Crystal record: Cs4V2O5 (C2/c)

The starting structure is that of Cs4Fe2O5 (C2/c), with Fe replaced by V.

Method
VASP relaxed the atoms and the lattice in PBE+U, with PBE PAW potentials (O, V_pv, Cs_sv), a 520 eV cutoff, Gaussian smearing of 0.05 eV, U = 3.25 eV on V d and 3×3×3 k-points along the computed cell's own vectors. r2SCAN was run once at that geometry, with no U, from the same starting spins. The spins are collinear and spin–orbit coupling is left out, so no moment has an orbital part. An atom's moment is the part within a sphere round it, so the atoms' moments needn't add up to the cell's. In a test, such moments on V to Ni lay typically 0.2 to 0.4 μB from measured ordered moments. In a test, a search of spin orders like the one below ended with antiparallel spins for three in four known antiferromagnets, and with parallel ones for seven in eight ferromagnets.

Computing times, on virtual CPUs of a shared server
Method | k-points | Work | Runs | Total CPU time
PBE+U (VASP) | 3×3×3 | 1 cell of 22 atoms, relaxed | 7 | 5.1 h
r2SCAN (VASP) | 3×3×3 | 1 cell of 22 atoms, fixed geometry | 1 | 1.7 h
A total includes any relaxation, mostly from another method's geometry, and further runs for band edges, spin states, other properties or references, whose cells and meshes can differ.

The PBE+U formation energy is against the pure elements, each relaxed by the same method but with no U on V. It includes the fitted corrections of Wang et al. (2021) that the Materials Project uses: −0.687 eV for each O and −1.700 eV for each V. In a test on known compounds, such values lay typically 0.05 eV per atom from measured enthalpies, and over 0.18 in one case of ten. It doesn't show whether the crystal is stable against other compounds.

Structure
The crystal is monoclinic (C2/c). Its 22-atom cell in JSON:
{"lattice_angstrom": [[3.8296, -9.2499, 0.0893], [3.8296, 9.2499, 0.0893], [-2.1034, 0.0, 7.4823]], "species": ["O", "O", "O", "O", "O", "O", "O", "O", "O", "O", "V", "V", "V", "V", "Cs", "Cs", "Cs", "Cs", "Cs", "Cs", "Cs", "Cs"], "fractional": [[0.2692, 0.9638, 0.6409], [0.0362, 0.7308, 0.8591], [0.7308, 0.0362, 0.3591], [0.9638, 0.2692, 0.1409], [0.5, 0.0, 0.0], [0.0, 0.5, 0.5], [0.6419, 0.8051, 0.9671], [0.1949, 0.3581, 0.5329], [0.3581, 0.1949, 0.0329], [0.8051, 0.6419, 0.4671], [0.3085, 0.9929, 0.9034], [0.0071, 0.6915, 0.5966], [0.6915, 0.0071, 0.0966], [0.9929, 0.3085, 0.4034], [0.5302, 0.4698, 0.75], [0.4698, 0.5302, 0.25], [0.9782, 0.0217, 0.75], [0.0217, 0.9782, 0.25], [0.4719, 0.8308, 0.6067], [0.1692, 0.5281, 0.8933], [0.5281, 0.1692, 0.3933], [0.8308, 0.4719, 0.1067]]}

Spin moments in μB, in the same order of atoms:
PBE+U: 0.00 0.00 0.00 0.00 0.00 0.00 0.03 −0.03 −0.03 0.03 1.80 −1.80 −1.80 1.80 0.00 0.00 0.00 0.00 0.00 0.00 0.00 0.00
r2SCAN: 0.00 0.00 0.00 0.00 0.00 0.00 0.02 −0.02 −0.02 0.02 1.66 −1.66 −1.66 1.66 0.00 0.00 0.00 0.00 0.00 0.00 0.00 0.00

Results
Net spin moment of the 22-atom cell: PBE+U gives 0.00 μB, r2SCAN gives 0.00 μB
Formation energy: PBE+U gives −1.960 eV/atom
Volume: PBE+U gives 24.25 Å³ per atom

In PBE+U the state given has antiparallel spins that cancel, and a gap at the computed k-points. Its spins started with sizes of 3 μB on V. The crystal was first relaxed from a start with parallel spins, and two other patterns of signs were then tried at that geometry. The lower lay 20 meV per atom of V below the first state, so it was relaxed in its turn and is the one given. The first had parallel spins, with a net moment of 8.00 μB for this cell. An order that wasn't tried may lie lower. The relaxation kept the symmetry of the atoms and their starting spins. Any distortions of under 0.02 Å were then averaged out.